Relaxed structures: Zr3Si3N8

In Zr3Si3N8, every Zr atom was replaced by Ge or Hf. Each began in the structure of Zr3Si3N8, and the atoms and the lattice relaxed within its symmetry.

Zr3Si3N8 (R3), relaxed in TPSS (VASP):
{"group": "R3", "cell": {"a": 9.244, "c": 6.737}, "sites": [["N", "3a", 0, 0, 0.0752], ["N", "3a", 0, 0, 0.4837], ["N", "9b", 0.0236, 0.4452, 0.5362], ["N", "9b", 0.1308, 0.7904, 0.2737], ["Si", "9b", 0.056, 0.2175, 0.109], ["Zr", "9b", 0.0936, 0.5493, 0.2282]]}

Hf3Si3N8 (R3), relaxed in TPSS (VASP):
{"group": "R3", "cell": {"a": 9.185, "c": 6.703}, "sites": [["Hf", "9b", 0.0936, 0.5494, 0.2282], ["N", "3a", 0, 0, 0.075], ["N", "3a", 0, 0, 0.4852], ["N", "9b", 0.0247, 0.4452, 0.5342], ["N", "9b", 0.13, 0.7891, 0.2753], ["Si", "9b", 0.0571, 0.218, 0.1088]]}

Ge3Si3N8 (R3), held on the lattice of Zr3Si3N8, relaxed in PBEsol (VASP):
{"group": "R3", "cell": {"a": 9.186, "c": 6.701}, "sites": [["Ge", "9b", 0.0592, 0.838, 0.5802], ["N", "3a", 0, 0, 0.0655], ["N", "3a", 0, 0, 0.5584], ["N", "9b", 0.0235, 0.4627, 0.4936], ["N", "9b", 0.026, 0.5525, 0.9626], ["Si", "9b", 0.0489, 0.2139, 0.0889]]}
